Relaxed structures: NiRhF6

One point defect at a time was put into NiRhF6: F vacancy; Rh vacancy; F interstitial. The perfect cell has 32 atoms. Its lattice was held, and the atoms relaxed.

A neutral F vacancy in NiRhF6 (R-3), 32-atom cell, spin-polarized, relaxed in r2SCAN:
31
Lattice="0.0422 -5.6624 -4.5086 4.9348 2.8654 -4.453 4.8968 -2.8388 4.5117" pbc="T T T"
F 5.891 -4.268 -5.564
F 3.21 -2.839 -5.603
F 5.859 -1.284 -5.581
Ni 4.961 -5.635 -4.493
Ni 7.332 -1.5 -4.337
F 1.63 -5.754 -3.374
F 6.559 -5.739 -3.356
F 4.109 -1.499 -3.397
F 6.685 0.04 -3.361
F 4.037 1.526 -3.352
F 4.213 -4.248 -3.338
F 9.167 -4.168 -3.347
F 6.541 -2.863 -3.269
F 1.655 -2.716 -3.292
Rh 2.496 -7.068 -2.267
Rh 0.031 -2.823 -2.245
Rh 4.937 -2.821 -2.242
F 5.834 -7.141 -1.114
F 3.196 -5.623 -1.134
F 8.268 -2.894 -1.106
F 0.735 -1.44 -1.102
F 5.631 -1.389 -1.127
F 3.314 0.106 -1.12
F 8.252 0.148 -1.1
F 5.724 -4.124 -1.033
Ni 4.939 -8.488 -0.001
Ni 7.38 -4.231 0.02
F 3.975 -1.361 1.049
F 4.04 -4.341 1.134
F 6.655 -2.783 1.136
Rh 7.362 -1.399 2.275

A neutral F vacancy in NiRhF6 (R-3), 32-atom cell, spin-polarized, relaxed in PBEsol:
31
Lattice="0.0421 -5.6704 -4.4799 4.9415 2.8693 -4.4243 4.9038 -2.8426 4.483" pbc="T T T"
F 3.197 -2.83 -5.556
F 5.885 -4.296 -5.533
F 5.875 -1.276 -5.532
Ni 4.967 -5.644 -4.465
Ni 7.355 -1.495 -4.321
F 1.626 -5.765 -3.367
F 4.097 -1.513 -3.367
F 6.724 0.041 -3.357
F 6.545 -5.748 -3.332
F 4.237 -4.262 -3.314
F 9.187 -4.197 -3.318
F 6.543 -2.826 -3.268
F 1.663 -2.71 -3.272
F 4.044 1.545 -3.334
Rh 7.413 -7.07 -2.218
Rh 0.032 -2.831 -2.227
Rh 4.948 -2.826 -2.226
F 5.837 -7.167 -1.101
F 3.18 -5.629 -1.128
F 8.271 -2.916 -1.091
F 0.725 -1.426 -1.094
F 5.624 -1.386 -1.116
F 3.336 0.114 -1.11
F 8.274 0.147 -1.081
F 5.743 -4.117 -1.017
Ni 4.946 -8.501 0
Ni 7.389 -4.239 0.026
F 3.999 -1.35 1.043
F 4.037 -4.373 1.115
F 6.677 -2.799 1.124
Rh 2.46 -1.411 2.223

A neutral F vacancy in NiRhF6 (R-3), 32-atom cell, spin-polarized, relaxed in r2SCAN+rVV10:
31
Lattice="0.042 -5.5761 -4.5038 4.8602 2.822 -4.449 4.8219 -2.7958 4.5068" pbc="T T T"
F 5.781 -4.166 -5.555
F 3.204 -2.797 -5.596
F 5.75 -1.3 -5.576
Ni 4.887 -5.548 -4.488
Ni 7.227 -1.47 -4.339
F 1.623 -5.629 -3.372
F 6.481 -5.617 -3.354
F 4.062 -1.433 -3.392
F 6.539 0.04 -3.355
F 4.108 -4.183 -3.341
F 8.984 -4.105 -3.346
F 6.457 -2.84 -3.264
F 1.654 -2.708 -3.29
F 3.999 1.466 -3.349
Rh 2.457 -6.96 -2.265
Rh 0.03 -2.779 -2.242
Rh 4.855 -2.775 -2.237
F 5.722 -6.997 -1.112
F 3.187 -5.535 -1.132
F 8.122 -2.814 -1.101
F 0.771 -1.417 -1.099
F 5.586 -1.363 -1.121
F 3.243 0.063 -1.118
F 8.107 0.11 -1.097
F 5.621 -4.099 -1.036
Ni 4.863 -8.36 -0.001
Ni 7.267 -4.166 0.019
F 3.932 -1.377 1.041
F 3.997 -4.237 1.135
F 6.51 -2.741 1.133
Rh 7.25 -1.38 2.272

A neutral Rh vacancy in NiRhF6 (R-3), 32-atom cell, spin-polarized, relaxed in r2SCAN:
{"group": "R-3", "cell": {"a": 9.832, "c": 13.474}, "sites": [["F", "18f", 0.0018, 0.3226, 0.7507], ["F", "18f", 0.0026, 0.8244, 0.7496], ["F", "18f", 0.0148, 0.1706, 0.9175], ["F", "18f", 0.0282, 0.8422, 0.407], ["Ni", "3a", 0, 0, 0], ["Ni", "9e", 0, 0.5, 0], ["Rh", "9d", 0, 0.5, 0.5]]}

A neutral Rh vacancy in NiRhF6 (R-3), 32-atom cell, spin-polarized, relaxed in PBEsol:
{"group": "R-3", "cell": {"a": 9.846, "c": 13.387}, "sites": [["F", "18f", 0.0009, 0.6781, 0.7507], ["F", "18f", 0.0035, 0.1784, 0.7491], ["F", "18f", 0.0147, 0.8458, 0.9176], ["F", "18f", 0.0305, 0.1863, 0.4079], ["Ni", "3a", 0, 0, 0], ["Ni", "9e", 0, 0.5, 0], ["Rh", "9d", 0, 0.5, 0.5]]}

A neutral Rh vacancy in NiRhF6 (R-3), 32-atom cell, spin-polarized, relaxed in r2SCAN+rVV10:
{"group": "R-3", "cell": {"a": 9.682, "c": 13.46}, "sites": [["F", "18f", 0.0018, 0.1738, 0.7498], ["F", "18f", 0.0021, 0.6753, 0.7503], ["F", "18f", 0.0102, 0.8398, 0.9175], ["F", "18f", 0.0247, 0.1851, 0.4073], ["Ni", "3a", 0, 0, 0], ["Ni", "9e", 0, 0.5, 0], ["Rh", "9d", 0, 0.5, 0.5]]}

A neutral F interstitial in NiRhF6 (R-3), 32-atom cell, spin-polarized, relaxed in r2SCAN:
33
Lattice="0.0422 -5.6624 -4.5086 4.9348 2.8654 -4.453 4.8968 -2.8388 4.5117" pbc="T T T"
Rh 4.92 -0.036 -6.648
F 5.721 -4.675 -5.934
F 3.168 -2.913 -5.561
F 5.786 -1.33 -5.498
F 7.847 -3.122 -5.223
Ni 7.39 -1.416 -4.394
Ni 4.886 2.799 -4.411
F 5.174 -3.783 -3.915
F 6.785 0.194 -3.52
F 6.577 -5.858 -3.383
F 1.513 -2.809 -3.351
F 1.568 -5.762 -3.289
F 3.969 1.434 -3.329
F 9.106 -4.288 -3.236
F 3.95 -1.55 -3.228
F 6.553 -2.338 -2.866
F 3.542 -4.289 -2.52
Rh 4.83 -2.958 -2.208
Rh 2.425 1.357 -2.184
Rh 7.361 1.392 -2.172
F 5.762 -4.309 -1.153
F 5.804 -7.213 -1.051
F 0.693 -1.486 -1.102
F 8.224 -0.005 -1.107
F 8.281 -2.968 -0.982
F 3.243 0.088 -0.972
F 3.456 -2.794 -0.851
F 5.473 -1.641 -0.93
Ni 4.909 -0.03 0.038
Ni 7.316 -4.31 0.062
F 4.065 -4.433 1.154
F 6.604 -2.876 1.205
F 4.083 -1.165 1.391

A neutral F interstitial in NiRhF6 (R-3), 32-atom cell, spin-polarized, relaxed in PBEsol:
33
Lattice="0.0421 -5.6704 -4.4799 4.9415 2.8693 -4.4243 4.9038 -2.8426 4.483" pbc="T T T"
Rh 4.919 -0.038 -6.601
F 5.727 -4.709 -5.912
F 3.16 -2.905 -5.527
F 5.804 -1.321 -5.456
Ni 4.896 2.806 -4.38
Ni 7.393 -1.41 -4.349
F 5.238 -3.834 -3.891
F 6.799 0.198 -3.507
F 6.6 -5.89 -3.379
F 1.56 -5.78 -3.266
F 1.506 -2.796 -3.339
F 3.986 1.447 -3.322
F 9.133 -4.317 -3.212
F 3.93 -1.573 -3.223
F 6.546 -2.303 -2.859
F 3.518 -4.274 -2.553
Rh 4.818 -2.975 -2.198
Rh 2.438 1.35 -2.17
Rh 7.378 1.409 -2.156
F 5.77 -4.321 -1.145
F 0.672 -1.468 -1.093
F 8.257 0.033 -1.097
F 5.82 -7.242 -1.03
F 8.274 -2.996 -0.972
F 5.454 -1.638 -0.906
F 3.266 0.099 -0.949
F 3.454 -2.832 -0.815
F 2.92 -5.958 -0.749
Ni 4.936 -0.03 0.035
Ni 7.315 -4.325 0.056
F 4.054 -4.442 1.157
F 6.631 -2.905 1.199
F 4.111 -1.125 1.393

A neutral F interstitial in NiRhF6 (R-3), 32-atom cell, spin-polarized, relaxed in r2SCAN+rVV10:
33
Lattice="0.042 -5.5761 -4.5038 4.8602 2.822 -4.449 4.8219 -2.7958 4.5068" pbc="T T T"
Rh 4.856 -0.034 -6.641
F 5.597 -4.571 -5.931
F 3.154 -2.856 -5.555
F 5.684 -1.35 -5.492
Ni 2.393 -1.438 -4.436
Ni 7.287 -1.405 -4.395
Ni 4.804 2.756 -4.41
F 5.056 -3.68 -3.937
F 6.627 0.176 -3.519
F 6.486 -5.718 -3.378
F 1.557 -5.651 -3.29
F 1.523 -2.798 -3.348
F 3.912 1.384 -3.334
F 8.931 -4.229 -3.224
F 3.917 -1.475 -3.209
F 6.506 -2.345 -2.857
F 3.503 -4.266 -2.498
Rh 4.766 -2.906 -2.202
Rh 2.377 1.348 -2.18
Rh 7.243 1.356 -2.176
F 5.671 -4.268 -1.144
F 0.73 -1.452 -1.108
F 8.07 -0.057 -1.112
F 5.684 -7.061 -1.043
F 8.153 -2.883 -0.967
F 3.158 0.063 -0.965
F 3.375 -2.724 -0.872
F 5.43 -1.608 -0.927
F 2.904 -5.925 -0.764
Ni 4.821 -0.022 0.041
F 4.039 -4.33 1.142
F 6.457 -2.826 1.205
F 4.038 -1.205 1.372
